Relaxed structures: NbW3Mo6

Films of NbW3Mo6 with (010) faces were cut to different thicknesses. Each has the bulk's composition, and bare surfaces. Indices refer to the conventional cell of the ordered crystal (P21/m). The in-plane lattice was held at the bulk's, and all atoms relaxed.

NbW3Mo6 (P21/m), relaxed in PBEsol:
{"group": "P2_1/m", "cell": {"a": 7.722, "b": 4.45, "c": 9.45, "beta": 105.77}, "sites": [["Mo", "2e", 0.0502, 0.25, 0.9021], ["Mo", "2e", 0.1503, 0.25, 0.1974], ["Mo", "2e", 0.1527, 0.75, 0.7032], ["Mo", "2e", 0.2541, 0.25, 0.4998], ["Mo", "2e", 0.3504, 0.75, 0.2975], ["Mo", "2e", 0.449, 0.25, 0.0989], ["Nb", "2e", 0.0502, 0.75, 0.3988], ["W", "2e", 0.2506, 0.75, 0.9987], ["W", "2e", 0.3512, 0.25, 0.7999], ["W", "2e", 0.4506, 0.75, 0.6]]}

The (010) surface of NbW3Mo6 (P21/m), 4.4 Å film, relaxed in r2SCAN:
20
Lattice="9.5133 0.0037 0 -2.1101 7.4755 0 0 0 15.2248" pbc="T T F"
Nb 3.674 7.12 6.499
Mo 8.473 0.394 6.564
Mo 4.223 1.908 6.581
W 6.877 2.641 6.639
Mo -0.003 3.357 6.56
W 2.642 4.105 6.636
Mo 5.297 4.852 6.559
Mo 1.042 6.326 6.584
Mo 1.611 1.096 6.671
W -1.581 5.605 6.651
Mo 6.361 1.153 8.641
W 8.984 1.874 8.574
W 4.761 3.374 8.589
W 0.526 4.838 8.586
Mo 3.18 5.571 8.644
Mo 5.792 6.384 8.553
Nb 3.73 0.359 8.726
Mo 2.106 2.627 8.666
Mo 7.406 4.122 8.665
Mo -1.07 7.085 8.661

The (010) surface of NbW3Mo6 (P21/m), 4.4 Å film, relaxed in PBEsol:
20
Lattice="9.4503 0 0 -2.099 7.4309 0 0 0 15.2248" pbc="T T F"
Nb 3.647 7.072 6.511
Mo 8.415 0.385 6.574
Mo 4.193 1.888 6.59
W 6.827 2.619 6.637
Mo -0.004 3.337 6.57
W 2.622 4.076 6.635
Mo 5.259 4.82 6.567
W -1.573 5.572 6.648
Mo 1.034 6.289 6.591
Mo 1.6 1.089 6.672
Mo 6.317 1.142 8.634
W 8.924 1.859 8.576
W 4.729 3.355 8.59
W 0.524 4.811 8.587
Mo 3.158 5.542 8.635
Mo 5.752 6.342 8.553
Nb 3.704 0.359 8.714
Mo 2.092 2.611 8.658
Mo 7.355 4.094 8.655
Mo -1.064 7.046 8.651

The (010) surface of NbW3Mo6 (P21/m), 6.7 Å film, relaxed in r2SCAN:
30
Lattice="9.5133 0.0037 0 -2.1101 7.4755 0 0 0 17.4497" pbc="T T F"
Nb 3.718 7.111 6.419
Mo 4.236 1.916 6.543
Mo 1.024 6.313 6.548
Mo 8.481 0.394 6.553
Mo 1.576 1.131 6.591
W 6.862 2.61 6.601
Mo -0.002 3.364 6.552
W 2.651 4.131 6.606
Mo 5.295 4.842 6.55
W 7.928 5.592 6.603
Nb 3.718 0.364 8.725
Mo 6.363 1.136 8.725
W 8.978 1.873 8.725
Mo 2.099 2.609 8.725
W 4.758 3.377 8.725
Mo 7.407 4.136 8.725
W 0.532 4.842 8.725
Mo 3.185 5.584 8.725
Mo 5.808 6.376 8.725
Mo -1.07 7.094 8.725
W 6.862 2.61 10.848
W 2.651 4.131 10.844
W 7.928 5.592 10.847
Mo 8.481 0.394 10.897
Mo 1.576 1.131 10.859
Mo 4.236 1.916 10.907
Mo -0.002 3.364 10.897
Mo 5.295 4.842 10.899
Mo 1.024 6.313 10.902
Nb 3.718 7.111 11.03

The (010) surface of NbW3Mo6 (P21/m), 6.7 Å film, relaxed in PBEsol:
30
Lattice="9.4503 0 0 -2.099 7.4309 0 0 0 17.4497" pbc="T T F"
Nb 3.691 7.065 6.441
Mo 8.424 0.387 6.567
Mo 1.564 1.12 6.603
Mo 4.207 1.897 6.563
W 6.819 2.593 6.61
Mo -0.003 3.343 6.566
W 2.631 4.102 6.615
Mo 5.256 4.814 6.568
W 7.873 5.558 6.61
Mo 1.017 6.278 6.564
Nb 3.692 0.362 8.725
Mo 6.318 1.121 8.725
W 8.918 1.857 8.725
Mo 2.087 2.593 8.725
W 4.726 3.354 8.725
Mo 7.355 4.107 8.725
W 0.527 4.815 8.725
Mo 3.162 5.556 8.725
Mo 5.766 6.334 8.725
Mo -1.064 7.053 8.725
Mo 1.564 1.12 10.846
W 6.819 2.593 10.84
W 2.631 4.102 10.835
W 7.873 5.558 10.84
Mo 8.424 0.387 10.883
Mo 4.207 1.897 10.887
Mo -0.003 3.343 10.884
Mo 5.256 4.814 10.881
Mo 1.017 6.278 10.885
Nb 3.691 7.065 11.008

The (010) surface of NbW3Mo6 (P21/m), 8.9 Å film, relaxed in r2SCAN:
40
Lattice="9.5133 0.0037 0 -2.1101 7.4755 0 0 0 19.6745" pbc="T T F"
Nb 3.709 7.113 6.448
Mo 8.488 0.391 6.539
Mo 4.225 1.926 6.534
Mo -0.001 3.359 6.548
Mo 5.308 4.853 6.543
Mo 1.017 6.315 6.537
Mo 1.577 1.119 6.577
W 6.87 2.629 6.607
W 2.645 4.115 6.609
W -1.578 5.596 6.595
Nb 3.699 0.373 8.702
Mo 6.364 1.141 8.709
W 8.983 1.872 8.707
Mo 2.096 2.621 8.721
W 4.757 3.374 8.71
Mo 7.408 4.124 8.724
W 0.531 4.85 8.712
Mo 3.183 5.583 8.711
Mo 5.823 6.364 8.694
Mo -1.07 7.095 8.719
Mo 8.474 0.384 10.955
Mo 1.58 1.115 10.981
Mo 4.22 1.896 10.963
W 6.872 2.63 10.962
Mo -0.005 3.355 10.95
W 2.646 4.106 10.964
Mo 5.307 4.858 10.953
W -1.579 5.607 10.967
Mo 1.039 6.338 10.966
Nb 3.704 7.107 10.972
Mo 6.386 1.165 13.137
W 8.981 1.884 13.079
Mo 2.096 2.626 13.131
W 4.758 3.364 13.065
Mo 7.404 4.12 13.127
W 0.533 4.85 13.068
Mo 3.179 5.554 13.141
Mo 5.826 6.36 13.097
Mo -1.085 7.089 13.135
Nb 3.694 0.367 13.227

The (010) surface of NbW3Mo6 (P21/m), 8.9 Å film, relaxed in PBEsol:
40
Lattice="9.4503 0 0 -2.099 7.4309 0 0 0 19.6745" pbc="T T F"
Nb 3.683 7.067 6.475
Mo 8.429 0.383 6.563
Mo 1.567 1.111 6.598
Mo 4.196 1.907 6.558
W 6.825 2.61 6.621
Mo -0.002 3.339 6.568
W 2.625 4.088 6.623
Mo 5.268 4.822 6.565
W -1.572 5.565 6.61
Mo 1.011 6.279 6.562
Nb 3.674 0.369 8.711
Mo 6.318 1.127 8.717
W 8.923 1.856 8.715
Mo 2.084 2.602 8.73
W 4.724 3.351 8.719
Mo 7.357 4.096 8.733
W 0.527 4.821 8.721
Mo 3.16 5.553 8.719
Mo 5.782 6.323 8.703
Mo -1.063 7.054 8.729
Mo 8.415 0.377 10.946
Mo -0.005 3.335 10.942
Mo 5.268 4.828 10.944
Mo 1.57 1.108 10.972
Mo 4.191 1.878 10.955
W 6.824 2.61 10.953
W 2.627 4.08 10.956
W -1.571 5.575 10.959
Mo 1.033 6.304 10.957
Nb 3.677 7.062 10.963
Mo 6.34 1.151 13.112
W -0.527 1.866 13.064
Mo 2.083 2.609 13.11
W 4.726 3.343 13.052
Mo 7.353 4.092 13.106
W 0.526 4.821 13.054
Mo 3.155 5.524 13.117
Mo 5.784 6.32 13.077
Mo -1.078 7.048 13.111
Nb 3.668 0.364 13.2
